Relaxed structures: LaY5Sb6

In LaY5Sb6, one Y atom in 15 (site 3 of 3) was replaced by Sr or Sm. All runs used one cell of 36 atoms, in which the atoms and the lattice relaxed.

LaY5Sb6 (C2/m), relaxed in PBEsol:
{"group": "C2/m", "cell": {"a": 7.563, "b": 13.099, "c": 7.562, "beta": 109.48}, "sites": [["La", "2a", 0, 0, 0], ["Sb", "4i", 0.2431, 0.5, 0.2523], ["Sb", "8j", 0.2443, 0.3298, 0.7445], ["Y", "2d", 0, 0.5, 0.5], ["Y", "4g", 0, 0.3323, 0], ["Y", "4h", 0, 0.1636, 0.5]]}

Sr substituting for Y (site 3 of 3) in LaY5Sb6 (C2/m), 1 in 15, relaxed in PBEsol:
36
Lattice="-1.2597 -6.5795 -7.1542 -1.2597 6.5795 -7.1542 10.1301 0 -7.1543" pbc="T T T"
Y 6.338 -2.141 -17.902
Y 2.556 -0.008 -17.873
Y 6.344 2.153 -17.891
Sb 0.124 -0.076 -16.056
Sb 7.658 0.004 -16.123
Y 5.074 -4.368 -14.308
Y 8.854 -2.233 -14.342
La 5.074 -0.002 -14.308
Y 5.074 4.378 -14.308
Sb 2.664 -4.335 -12.493
Sb 6.363 -2.242 -12.481
Sb 2.49 0.004 -12.494
Sb -1.226 2.238 -12.483
Sb 6.36 2.242 -12.484
Sb 2.576 4.338 -12.473
Y 3.81 -2.141 -10.715
Y 0.009 -0.006 -10.731
Y 7.591 -0.008 -10.744
Y 3.804 2.153 -10.726
Sb 5.047 -4.337 -8.978
Sb 8.831 -2.242 -8.99
Sb 5.126 0.002 -8.954
Sb 1.244 2.238 -8.979
Sb 8.744 2.244 -8.969
Sb 5.044 4.338 -8.982
Sb 1.287 -2.175 -8.928
Y 2.536 -4.372 -7.156
La 10.117 0.033 -7.192
Y -1.259 2.207 -7.152
La 2.55 0.033 -7.117
Y 2.553 4.346 -7.121
Sb -0.106 -0.076 -5.407
Sb 7.54 0.002 -5.354
Sb -0.009 4.404 -5.38
Y 1.268 -2.155 -3.577
Sr 1.268 2.142 -3.577

Sr substituting for Y (site 3 of 3) in LaY5Sb6 (C2/m), 1 in 15, relaxed in r2SCAN:
36
Lattice="-1.2812 -6.6832 -7.2625 -1.2812 6.6832 -7.2625 10.2936 0 -7.2609" pbc="T T T"
Y 6.442 -2.187 -18.169
Y 6.443 2.195 -18.163
Y 2.592 -0.005 -18.145
Sb 7.779 0.005 -16.371
Sb 0.125 -0.08 -16.301
Y 9 -2.262 -14.555
Y 5.154 -4.44 -14.524
La 5.154 -0.004 -14.524
Y 5.154 4.451 -14.524
Sb 2.707 -4.402 -12.692
Sb 6.465 -2.275 -12.668
Sb 2.529 0.005 -12.677
Sb 6.462 2.278 -12.676
Sb 2.616 4.404 -12.663
Y 3.866 -2.187 -10.878
Y 0.007 -0.012 -10.893
Y 7.717 -0.005 -10.903
Y 3.865 2.195 -10.885
Sb 5.128 -4.405 -9.109
Sb 8.973 -2.279 -9.123
Sb 1.31 -2.208 -9.058
Sb 5.208 0 -9.096
Sb 1.261 2.274 -9.114
Sb 8.882 2.281 -9.093
Sb 5.124 4.408 -9.117
Y 2.574 -4.444 -7.266
La 10.282 0.032 -7.297
Y -1.278 2.24 -7.258
La 2.588 0.032 -7.226
Y 2.59 4.421 -7.23
Sb -0.11 -0.08 -5.486
Sb -0.014 4.475 -5.466
Sb 0.035 -4.409 -5.411
Sb 7.663 0 -5.426
Y 1.289 -2.194 -3.631
Sr 1.289 2.182 -3.631

Sm substituting for Y (site 3 of 3) in LaY5Sb6 (C2/m), 1 in 15, spin-polarized, relaxed in PBEsol:
36
Lattice="-1.256 -6.5649 -7.139 -1.256 6.5649 -7.139 10.1086 0 -7.1405" pbc="T T T"
Y 6.325 -2.14 -17.857
Y 6.33 2.147 -17.851
Y 2.549 -0.006 -17.842
Sb 0.094 -0.031 -16.055
Sb 7.647 0.002 -16.084
Y 5.064 -4.361 -14.279
Y 8.843 -2.212 -14.294
La 5.064 -0.001 -14.279
Y 8.851 2.201 -14.282
Y 5.064 4.365 -14.279
Sb 2.605 -4.327 -12.459
Sb 6.353 -2.237 -12.456
Sb 2.482 0.002 -12.474
Sb 6.351 2.236 -12.457
Sb 2.569 4.328 -12.452
Y 3.803 -2.14 -10.702
Y 0.01 0.001 -10.709
Y 7.58 -0.006 -10.716
Y 3.799 2.147 -10.707
Sb 5.034 -4.329 -8.962
Sb 8.816 -2.237 -8.967
Sb 1.243 2.234 -8.962
Sb 8.779 2.238 -8.96
Sb 5.032 4.328 -8.963
Sb 1.259 -2.209 -8.94
Sb 5.119 0.002 -8.938
La 10.1 0.014 -7.156
Y 2.534 -4.364 -7.137
La 2.541 0.014 -7.124
Y 2.542 4.353 -7.126
Sb -0.074 -0.031 -5.362
Sb 0.033 -4.331 -5.316
Sb 7.522 0.002 -5.342
Sb 0.017 4.356 -5.338
Y 1.266 -2.152 -3.57
Sm 1.266 2.145 -3.57
